Computed properties of Hg3ZnSeSTe2 (Amm2)

This crystal was modelled from Cd3ZnSe2Te2 (Amm2; itself made from CdTe by substitution) by replacing Cd by Hg, then replacing 50% of the Se by S in an ordered pattern.

Our DFT code relaxed the cell in r2SCAN, with our DFT code's soft PAW datasets, plane waves to 500 eV, Gaussian smearing of 0.02 eV. A copy was also relaxed with the hybrid HSE06 (our DFT code) and PBEsol (our DFT code).

Computing times, on virtual CPUs of a shared AMD EPYC server
Method | k-points | One run
r2SCAN (our DFT code) | 6×4×4 | 79 s on 1 CPU
PBEsol (our DFT code) | 6×4×4 | 47 s on 1 CPU
OFR2 (VASP) | 6×4×4 | not given
r2SCAN+D3(BJ)-ATM (our DFT code) | 6×4×4 | 92 s on 1 CPU
PBE0 (our DFT code) | 4×2×2 | 1.7 min on 1 CPU
HSE06 (our DFT code) | 4×2×2 | 93 s on 1 CPU
One run is the wall time to compute the 8-atom cell from scratch, at fixed geometry with those k-points, plus any analysis of its bands, orbitals and charges, which differs between methods. Semilocal runs correct the energies, forces and stresses of PBE0 (our DFT code) and HSE06 (our DFT code) for a coarse k-mesh, and a single run's time leaves them out.

Spin-orbit coupling is left out of the properties listed below, though the crystal holds Hg and Te. The formation energy's elemental references include the S8 molecule. The HSE06 k-mesh is coarse, which can put its gap about 0.1 eV off.

The crystal is orthorhombic (Amm2). Its primitive cell in JSON:
{"lattice_angstrom": [[4.3619, 0.0, 0.0], [0.0, 4.4052, 6.1857], [0.0, -4.4052, 6.1857]], "species": ["Zn", "S", "Se", "Hg", "Hg", "Hg", "Te", "Te"], "fractional": [[0.5, 0.9906, 0.9906], [0.0, 0.375, 0.375], [0.0, 0.886, 0.886], [0.0, 0.508, 0.0152], [0.0, 0.0152, 0.508], [0.5, 0.4891, 0.4891], [0.5, 0.8786, 0.3576], [0.5, 0.3576, 0.8786]]}

At 0 K, r2SCAN finds no imaginary vibration at the zone centre. Its r2SCAN energy of mixing from Hg3ZnSe2Te2 and Hg3ZnS2Te2 in the Amm2 structure is −3 meV/atom.

Band gap (eV): r2SCAN gives 0.00, HSE06 gives 0.33, PBEsol gives 0.00
Formation energy (eV/atom): r2SCAN gives −0.307, HSE06 gives −0.362, PBEsol gives −0.235
Volume per atom (Å³): r2SCAN gives 29.71, HSE06 gives 29.66, PBEsol gives 28.96
Bulk modulus (GPa): PBEsol gives 50

It has no band gap in r2SCAN.